Computed properties of Ga4Al2P3Sb3 (Pmm2)

This crystal was derived from Ga4Al2P3As3 (P-4m2; itself made from GaAs by substitution) by replacing As by Sb, then rearranging the Al and Ga atoms into a pattern of space group Pmm2.

Method
The geometry is from PBE (Quantum ESPRESSO, 50 Ry cutoff) under symmetry constraints. Single-point runs followed with the hybrid HSE06 (VASP). Values from the machine-learned potential MACE-MPA-0+D3(BJ) and LDA (VASP) follow a separate relaxation.

Computing times, on virtual CPUs of a shared server
Method | k-points | One run
PBE (Quantum ESPRESSO) | 6×6×2 | 5.6 min on 8 CPUs
LDA (VASP) | 6×6×2 | not given
HSE06 (VASP) | 4×4×1 | not given
MACE-MPA-0+D3(BJ) | n/a | under 1 s on 1 CPU
One run is the wall time to compute the 12-atom cell from scratch, at fixed geometry with those k-points, plus any analysis of its bands, orbitals and charges, which differs between methods.

The HSE06 k-mesh misses a band edge, which was reached by a step of 0.53 eV along the PBE bands. The formation energy's elemental references include orthorhombic P.

Properties
Method | Band gap (eV) | Formation energy (eV/atom) | Volume per atom (Å³) | Bulk modulus (GPa)
PBE | 0.24 | −0.255 | 25.10 | n/a
HSE06 | 0.94 | n/a | n/a | n/a
MACE-MPA-0+D3(BJ) | n/a | −0.234 | 24.03 | 71
LDA | 0.21 | −0.226 | 23.72 | n/a

The PBE gap is so narrow that the bands may be crossed or inverted. mBJ in the program VASP has no result, as it failed a test of convergence.

Stability
At 0 K, MACE-MPA-0+D3(BJ) finds no imaginary vibration in a supercell of 48 atoms.

Structure
The crystal is orthorhombic (Pmm2). Its primitive cell in extended XYZ format, in Å:
12
Lattice="4.1403 0 0 0 4.1371 0 0 0 17.5859" pbc="T T T"
Al 2.07 0 13.363
Al 2.07 0 1.637
Ga 0 2.069 4.249
Ga 0 2.069 15.974
Ga 2.07 0 7.488
Ga 0 2.069 10.113
P 2.07 2.069 2.925
P 2.07 2.069 8.799
P 2.07 2.069 14.65
Sb 0 0 0.009
Sb 0 0 5.868
Sb 0 0 11.734

Al has 2 P at 2.44 and 2 Sb at 2.63 Å; Ga has 2 P at 2.45 to 2.46 and 2 Sb at 2.63 Å.